Relaxed structures: Al4PAs2Sb

One point defect at a time was put into Al4PAs2Sb: As-on-P antisite; As vacancy; As-on-Sb antisite. The perfect cell has 64 atoms. Its lattice was held, and the atoms relaxed.

A neutral As-on-P antisite in Al4PAs2Sb (P-42m), 64-atom cell, relaxed in r2SCAN (our DFT code):
{"group": "I-42m", "cell": {"a": 11.507, "c": 22.994}, "sites": [["Al", "8i", 0.1179, 0.1179, 0.5636], ["Al", "8i", 0.1183, 0.1183, 0.8136], ["Al", "8i", 0.1184, 0.1184, 0.3137], ["Al", "8i", 0.1214, 0.1214, 0.0654], ["Al", "16j", 0.1176, 0.3814, 0.6866], ["Al", "16j", 0.1182, 0.3817, 0.4363], ["As", "2a", 0, 0, 0], ["As", "16j", 0.0001, 0.2499, 0.375], ["As", "16j", 0.0001, 0.2511, 0.8744], ["P", "2b", 0, 0, 0.5], ["P", "4c", 0, 0.5, 0], ["P", "4d", 0, 0.5, 0.25], ["P", "4e", 0, 0, 0.25], ["Sb", "8i", 0.2492, 0.2492, 0.4999], ["Sb", "8i", 0.25, 0.25, 0.75]]}

A neutral As-on-P antisite in Al4PAs2Sb (P-42m), 64-atom cell, relaxed in PBE (our DFT code):
{"group": "I-42m", "cell": {"a": 11.592, "c": 23.187}, "sites": [["Al", "8i", 0.1177, 0.1177, 0.5635], ["Al", "8i", 0.1182, 0.1182, 0.8134], ["Al", "8i", 0.1183, 0.1183, 0.3135], ["Al", "8i", 0.1215, 0.1215, 0.0655], ["Al", "16j", 0.1174, 0.3815, 0.6867], ["Al", "16j", 0.1181, 0.3819, 0.4365], ["As", "2a", 0, 0, 0], ["As", "16j", 0.0001, 0.2498, 0.375], ["As", "16j", 0.0001, 0.2513, 0.8743], ["P", "2b", 0, 0, 0.5], ["P", "4c", 0, 0.5, 0], ["P", "4d", 0, 0.5, 0.25], ["P", "4e", 0, 0, 0.2501], ["Sb", "8i", 0.2491, 0.2491, 0.4999], ["Sb", "8i", 0.25, 0.25, 0.7499]]}

A neutral As vacancy in Al4PAs2Sb (P-42m), 64-atom cell, relaxed in r2SCAN (our DFT code):
{"group": "I222", "cell": {"a": 11.507, "b": 11.507, "c": 22.994}, "sites": [["Al", "8k", 0.1265, 0.3788, 0.0627], ["Al", "8k", 0.1283, 0.3776, 0.5614], ["Al", "8k", 0.1303, 0.1193, 0.6869], ["Al", "8k", 0.1315, 0.3738, 0.3153], ["Al", "8k", 0.1316, 0.117, 0.1887], ["Al", "8k", 0.1318, 0.3843, 0.8089], ["Al", "8k", 0.1341, 0.1171, 0.9383], ["Al", "8k", 0.1421, 0.0921, 0.4506], ["As", "2a", 0, 0, 0], ["As", "2b", 0, 0.5, 0.5], ["As", "2d", 0, 0.5, 0], ["As", "4i", 0, 0, 0.2507], ["As", "4j", 0, 0.5, 0.2554], ["As", "8k", 0.2471, 0.2506, 0.0016], ["As", "8k", 0.2498, 0.2505, 0.7491], ["P", "8k", 0.2454, 0.4963, 0.1253], ["P", "8k", 0.247, 0.4982, 0.6245], ["Sb", "8k", 0.0046, 0.2484, 0.8731], ["Sb", "8k", 0.0084, 0.2324, 0.3834]]}

A neutral As vacancy in Al4PAs2Sb (P-42m), 64-atom cell, relaxed in PBE (our DFT code):
{"group": "I222", "cell": {"a": 11.592, "b": 11.592, "c": 23.187}, "sites": [["Al", "8k", 0.1267, 0.3788, 0.0628], ["Al", "8k", 0.1282, 0.3775, 0.5616], ["Al", "8k", 0.1302, 0.1194, 0.6865], ["Al", "8k", 0.1315, 0.3735, 0.3156], ["Al", "8k", 0.1317, 0.1168, 0.1886], ["Al", "8k", 0.132, 0.3847, 0.8089], ["Al", "8k", 0.1345, 0.1169, 0.9381], ["Al", "8k", 0.142, 0.0895, 0.4515], ["As", "2a", 0, 0, 0], ["As", "2b", 0, 0.5, 0.5], ["As", "2d", 0, 0.5, 0], ["As", "4i", 0, 0, 0.2508], ["As", "4j", 0, 0.5, 0.2556], ["As", "8k", 0.2474, 0.2508, 0.0015], ["As", "8k", 0.2498, 0.2505, 0.7491], ["P", "8k", 0.2456, 0.4962, 0.1252], ["P", "8k", 0.2468, 0.4981, 0.6245], ["Sb", "8k", 0.0047, 0.2484, 0.8731], ["Sb", "8k", 0.0091, 0.2314, 0.384]]}

A neutral As-on-Sb antisite in Al4PAs2Sb (P-42m), 64-atom cell, relaxed in r2SCAN (our DFT code):
{"group": "I-42m", "cell": {"a": 11.507, "c": 22.994}, "sites": [["Al", "8i", 0.1246, 0.1246, 0.0603], ["Al", "8i", 0.1314, 0.1314, 0.3138], ["Al", "8i", 0.1319, 0.1319, 0.8137], ["Al", "8i", 0.1329, 0.1329, 0.5635], ["Al", "16j", 0.131, 0.3669, 0.1858], ["Al", "16j", 0.1316, 0.3679, 0.9364], ["As", "2a", 0, 0, 0], ["As", "16j", 0.0001, 0.2475, 0.8762], ["As", "16j", 0.0002, 0.2504, 0.625], ["P", "8i", 0.2475, 0.2475, 0], ["P", "8i", 0.2497, 0.2497, 0.2499], ["Sb", "2b", 0, 0, 0.5], ["Sb", "4c", 0, 0.5, 0], ["Sb", "4d", 0, 0.5, 0.25], ["Sb", "4e", 0, 0, 0.2499]]}

A neutral As-on-Sb antisite in Al4PAs2Sb (P-42m), 64-atom cell, relaxed in PBE (our DFT code):
{"group": "I-42m", "cell": {"a": 11.592, "c": 23.187}, "sites": [["Al", "8i", 0.1248, 0.1248, 0.0603], ["Al", "8i", 0.1315, 0.1315, 0.3136], ["Al", "8i", 0.1321, 0.1321, 0.8136], ["Al", "8i", 0.133, 0.133, 0.5634], ["Al", "16j", 0.1311, 0.3668, 0.1859], ["Al", "16j", 0.1318, 0.3678, 0.9365], ["As", "2a", 0, 0, 0], ["As", "16j", 0.0001, 0.2475, 0.8762], ["As", "16j", 0.0002, 0.2504, 0.625], ["P", "8i", 0.2475, 0.2475, 0], ["P", "8i", 0.2497, 0.2497, 0.2499], ["Sb", "2b", 0, 0, 0.5], ["Sb", "4c", 0, 0.5, 0], ["Sb", "4d", 0, 0.5, 0.25], ["Sb", "4e", 0, 0, 0.2499]]}

A neutral As-on-Sb antisite in Al4PAs2Sb (P-42m), 64-atom cell, relaxed in LDA (CP2K):
{"group": "I-42m", "cell": {"a": 11.397, "c": 22.786}, "sites": [["Al", "8i", 0.1247, 0.1247, 0.0603], ["Al", "8i", 0.1313, 0.1313, 0.3136], ["Al", "8i", 0.1318, 0.1318, 0.8136], ["Al", "8i", 0.1327, 0.1327, 0.5635], ["Al", "16j", 0.1308, 0.367, 0.1859], ["Al", "16j", 0.1315, 0.3681, 0.9365], ["As", "2a", 0, 0, 0], ["As", "16j", 0.0001, 0.2475, 0.8762], ["As", "16j", 0.0002, 0.2504, 0.625], ["P", "8i", 0.2476, 0.2476, 0], ["P", "8i", 0.2497, 0.2497, 0.2499], ["Sb", "2b", 0, 0, 0.5], ["Sb", "4c", 0, 0.5, 0], ["Sb", "4d", 0, 0.5, 0.25], ["Sb", "4e", 0, 0, 0.2498]]}
